Relaxed structures: FeIr2Al3

In FeIr2Al3, every Al atom was replaced by Mg or Cd. Each began in the structure of FeIr2Al3, and the atoms and the lattice relaxed within its symmetry.

FeIr2Al3 (P4/mmm), spin-polarized, relaxed in r2SCAN (our DFT code):
{"group": "P4/mmm", "cell": {"a": 2.939, "c": 8.848}, "sites": [["Al", "1d", 0.5, 0.5, 0.5], ["Al", "2h", 0.5, 0.5, 0.1508], ["Fe", "1a", 0, 0, 0], ["Ir", "2g", 0, 0, 0.3284]]}

FeIr2Al3 (P4/mmm), spin-polarized, relaxed in LDA (VASP):
{"group": "P4/mmm", "cell": {"a": 2.92, "c": 8.8}, "sites": [["Al", "1d", 0.5, 0.5, 0.5], ["Al", "2h", 0.5, 0.5, 0.1504], ["Fe", "1a", 0, 0, 0], ["Ir", "2g", 0, 0, 0.328]]}

FeIr2Al3 (P4/mmm), spin-polarized, relaxed in BEEF-vdW (VASP):
{"group": "P4/mmm", "cell": {"a": 2.967, "c": 8.929}, "sites": [["Al", "1d", 0.5, 0.5, 0.5], ["Al", "2h", 0.5, 0.5, 0.1509], ["Fe", "1a", 0, 0, 0], ["Ir", "2g", 0, 0, 0.3284]]}

FeIr2Al3 (P4/mmm), spin-polarized, relaxed in HISS (our DFT code):
{"group": "P4/mmm", "cell": {"a": 2.918, "c": 8.803}, "sites": [["Al", "1d", 0.5, 0.5, 0.5], ["Al", "2h", 0.5, 0.5, 0.1499], ["Fe", "1a", 0, 0, 0], ["Ir", "2g", 0, 0, 0.3281]]}

FeIr2Al3 (P4/mmm), spin-polarized, relaxed in HSE06 (our DFT code):
{"group": "P4/mmm", "cell": {"a": 2.93, "c": 8.827}, "sites": [["Al", "1d", 0.5, 0.5, 0.5], ["Al", "2h", 0.5, 0.5, 0.1495], ["Fe", "1a", 0, 0, 0], ["Ir", "2g", 0, 0, 0.3281]]}

FeIr2Mg3 (P4/mmm), spin-polarized, not the ground state, unstable to distortion according to a learned potential, relaxed in PBEsol (our DFT code):
{"group": "P4/mmm", "cell": {"a": 3.196, "c": 8.686}, "sites": [["Fe", "1a", 0, 0, 0], ["Ir", "2g", 0, 0, 0.3183], ["Mg", "1d", 0.5, 0.5, 0.5], ["Mg", "2h", 0.5, 0.5, 0.1679]]}

FeIr2Mg3 (P4/mmm), spin-polarized, not the ground state, unstable to distortion according to a learned potential, relaxed in LDA (VASP):
{"group": "P4/mmm", "cell": {"a": 3.155, "c": 8.642}, "sites": [["Fe", "1a", 0, 0, 0], ["Ir", "2g", 0, 0, 0.3186], ["Mg", "1d", 0.5, 0.5, 0.5], ["Mg", "2h", 0.5, 0.5, 0.1659]]}

FeIr2Mg3 (P4/mmm), spin-polarized, not the ground state, unstable to distortion according to a learned potential, relaxed in BEEF-vdW (VASP):
{"group": "P4/mmm", "cell": {"a": 3.244, "c": 8.857}, "sites": [["Fe", "1a", 0, 0, 0], ["Ir", "2g", 0, 0, 0.3189], ["Mg", "1d", 0.5, 0.5, 0.5], ["Mg", "2h", 0.5, 0.5, 0.1691]]}

FeIr2Mg3 (P4/mmm), spin-polarized, not the ground state, unstable to distortion according to a learned potential, relaxed in HSE06 (our DFT code):
{"group": "P4/mmm", "cell": {"a": 3.196, "c": 9.003}, "sites": [["Fe", "1a", 0, 0, 0], ["Ir", "2g", 0, 0, 0.3274], ["Mg", "1d", 0.5, 0.5, 0.5], ["Mg", "2h", 0.5, 0.5, 0.1837]]}

FeIr2Cd3 (P4/mmm), spin-polarized, not the ground state, unstable to distortion according to a learned potential, relaxed in PBEsol (our DFT code):
{"group": "P4/mmm", "cell": {"a": 3.229, "c": 9.137}, "sites": [["Cd", "1d", 0.5, 0.5, 0.5], ["Cd", "2h", 0.5, 0.5, 0.1604], ["Fe", "1a", 0, 0, 0], ["Ir", "2g", 0, 0, 0.323]]}

FeIr2Cd3 (P4/mmm), spin-polarized, not the ground state, unstable to distortion according to a learned potential, relaxed in LDA (VASP):
{"group": "P4/mmm", "cell": {"a": 3.187, "c": 9.194}, "sites": [["Cd", "1d", 0.5, 0.5, 0.5], ["Cd", "2h", 0.5, 0.5, 0.1582], ["Fe", "1a", 0, 0, 0], ["Ir", "2g", 0, 0, 0.3228]]}

FeIr2Cd3 (P4/mmm), spin-polarized, not the ground state, unstable to distortion according to a learned potential, relaxed in BEEF-vdW (VASP):
{"group": "P4/mmm", "cell": {"a": 3.365, "c": 9.146}, "sites": [["Cd", "1d", 0.5, 0.5, 0.5], ["Cd", "2h", 0.5, 0.5, 0.1625], ["Fe", "1a", 0, 0, 0], ["Ir", "2g", 0, 0, 0.3212]]}

FeIr2Cd3 (P4/mmm), spin-polarized, not the ground state, unstable to distortion according to a learned potential, relaxed in HISS (our DFT code):
{"group": "P4/mmm", "cell": {"a": 3.321, "c": 9.026}, "sites": [["Cd", "1d", 0.5, 0.5, 0.5], ["Cd", "2h", 0.5, 0.5, 0.1683], ["Fe", "1a", 0, 0, 0], ["Ir", "2g", 0, 0, 0.3225]]}

FeIr2Cd3 (P4/mmm), spin-polarized, not the ground state, unstable to distortion according to a learned potential, relaxed in HSE06 (our DFT code):
{"group": "P4/mmm", "cell": {"a": 3.332, "c": 9.006}, "sites": [["Cd", "1d", 0.5, 0.5, 0.5], ["Cd", "2h", 0.5, 0.5, 0.1671], ["Fe", "1a", 0, 0, 0], ["Ir", "2g", 0, 0, 0.3218]]}

FeIr2Cd3 (P4/mmm), held on the lattice of FeIr2Al3, spin-polarized, relaxed in r2SCAN (our DFT code):
{"group": "P4/mmm", "cell": {"a": 2.939, "c": 8.848}, "sites": [["Cd", "1d", 0.5, 0.5, 0.5], ["Cd", "2h", 0.5, 0.5, 0.1544], ["Fe", "1a", 0, 0, 0], ["Ir", "2g", 0, 0, 0.3242]]}

FeIr2Cd3 (P4/mmm), held on the lattice of FeIr2Al3, spin-polarized, relaxed in PBEsol (our DFT code):
{"group": "P4/mmm", "cell": {"a": 2.934, "c": 8.844}, "sites": [["Cd", "1d", 0.5, 0.5, 0.5], ["Cd", "2h", 0.5, 0.5, 0.1532], ["Fe", "1a", 0, 0, 0], ["Ir", "2g", 0, 0, 0.3239]]}

FeIr2Cd3 (P4/mmm), held on the lattice of FeIr2Al3, spin-polarized, relaxed in LDA (VASP):
{"group": "P4/mmm", "cell": {"a": 2.92, "c": 8.8}, "sites": [["Cd", "1d", 0.5, 0.5, 0.5], ["Cd", "2h", 0.5, 0.5, 0.152], ["Fe", "1a", 0, 0, 0], ["Ir", "2g", 0, 0, 0.3235]]}

FeIr2Cd3 (P4/mmm), held on the lattice of FeIr2Al3, spin-polarized, relaxed in BEEF-vdW (VASP):
{"group": "P4/mmm", "cell": {"a": 2.967, "c": 8.929}, "sites": [["Cd", "1d", 0.5, 0.5, 0.5], ["Cd", "2h", 0.5, 0.5, 0.1536], ["Fe", "1a", 0, 0, 0], ["Ir", "2g", 0, 0, 0.3241]]}

FeIr2Cd3 (P4/mmm), held on the lattice of FeIr2Al3, spin-polarized, relaxed in HSE06 (our DFT code):
{"group": "P4/mmm", "cell": {"a": 2.93, "c": 8.827}, "sites": [["Cd", "1d", 0.5, 0.5, 0.5], ["Cd", "2h", 0.5, 0.5, 0.1558], ["Fe", "1a", 0, 0, 0], ["Ir", "2g", 0, 0, 0.324]]}
